Relaxed structures: Sr3Sn2O7

In Sr3Sn2O7, one Sr atom in 6 (5-fold site) was replaced by Rb or Bi. All runs used one cell of 24 atoms, in which the atoms and the lattice relaxed.

Rb substituting for Sr (5-fold site) in Sr3Sn2O7 (Cmcm), 1 in 6, spin-polarized, relaxed in r2SCAN:
{"group": "Amm2", "cell": {"a": 5.778, "b": 20.618, "c": 5.811}, "sites": [["O", "2a", 0, 0, 0.7283], ["O", "2b", 0.5, 0, 0.2983], ["O", "4d", 0, 0.1983, 0.7883], ["O", "4e", 0.5, 0.1975, 0.2158], ["O", "8f", 0.2526, 0.1085, 0.5022], ["O", "8f", 0.2599, 0.0942, 0.9894], ["Rb", "2a", 0, 0, 0.2484], ["Sn", "4d", 0, 0.0993, 0.7482], ["Sn", "4e", 0.5, 0.0985, 0.2512], ["Sr", "2b", 0.5, 0, 0.7536], ["Sr", "4d", 0, 0.1848, 0.2366], ["Sr", "4e", 0.5, 0.1856, 0.7622]]}

Rb substituting for Sr (5-fold site) in Sr3Sn2O7 (Cmcm), 1 in 6, spin-polarized, relaxed in PBEsol:
{"group": "Amm2", "cell": {"a": 5.77, "b": 20.453, "c": 5.836}, "sites": [["O", "2a", 0, 0, 0.6821], ["O", "2b", 0.5, 0, 0.2838], ["O", "4d", 0, 0.1981, 0.7973], ["O", "4e", 0.5, 0.199, 0.1984], ["O", "8f", 0.238, 0.0915, 0.0127], ["O", "8f", 0.2485, 0.1126, 0.499], ["Rb", "2b", 0.5, 0, 0.7525], ["Sn", "4d", 0, 0.0989, 0.7478], ["Sn", "4e", 0.5, 0.0998, 0.2525], ["Sr", "2a", 0, 0, 0.2422], ["Sr", "4d", 0, 0.1858, 0.2329], ["Sr", "4e", 0.5, 0.1854, 0.7673]]}

Bi substituting for Sr (5-fold site) in Sr3Sn2O7 (Cmcm), 1 in 6, relaxed in r2SCAN:
{"group": "Amm2", "cell": {"a": 5.797, "b": 20.626, "c": 5.964}, "sites": [["Bi", "2b", 0.5, 0, 0.8666], ["O", "2a", 0, 0, 0.6784], ["O", "2b", 0.5, 0, 0.2462], ["O", "4d", 0, 0.1966, 0.8174], ["O", "4e", 0.5, 0.2002, 0.1812], ["O", "8f", 0.2439, 0.1148, 0.4922], ["O", "8f", 0.2537, 0.0829, 0.994], ["Sn", "4d", 0, 0.099, 0.7415], ["Sn", "4e", 0.5, 0.1041, 0.263], ["Sr", "2a", 0, 0, 0.2586], ["Sr", "4d", 0, 0.1893, 0.2327], ["Sr", "4e", 0.5, 0.1856, 0.7669]]}

Bi substituting for Sr (5-fold site) in Sr3Sn2O7 (Cmcm), 1 in 6, relaxed in PBEsol:
{"group": "Amm2", "cell": {"a": 5.789, "b": 20.522, "c": 5.97}, "sites": [["Bi", "2b", 0.5, 0, 0.8674], ["O", "2a", 0, 0, 0.6702], ["O", "2b", 0.5, 0, 0.2488], ["O", "4d", 0, 0.1973, 0.8225], ["O", "4e", 0.5, 0.201, 0.1762], ["O", "8f", 0.2442, 0.1175, 0.4932], ["O", "8f", 0.2522, 0.0823, 0.9953], ["Sn", "4d", 0, 0.0995, 0.7409], ["Sn", "4e", 0.5, 0.1048, 0.2637], ["Sr", "2a", 0, 0, 0.2532], ["Sr", "4d", 0, 0.1898, 0.232], ["Sr", "4e", 0.5, 0.1859, 0.768]]}
